Relaxed structures: MoNi2Si3

Films of MoNi2Si3 with (11-20) faces were cut to different thicknesses. Each has the bulk's composition, and bare surfaces. Indices refer to the conventional cell of the ordered crystal (R3m). The in-plane lattice was held at the bulk's, and all atoms relaxed.

The (11-20) surface of MoNi2Si3 (R3m), 3.7 Å film, relaxed in r2SCAN (VASP):
12
Lattice="7.0726 0.0114 0 -1.9899 6.1686 0 0 0 14.8708" pbc="T T F"
Ni 5.994 2.985 6.234
Si 3.905 2.299 6.428
Si 5.958 0.603 6.606
Ni 3.682 0.069 6.736
Mo -0.919 5.44 6.729
Si 1.158 4.064 6.772
Si 2.153 0.98 8.098
Mo 0.076 2.356 8.142
Ni 2.687 3.153 8.135
Si 4.963 3.688 8.265
Si 2.91 5.384 8.443
Ni 4.999 6.069 8.637
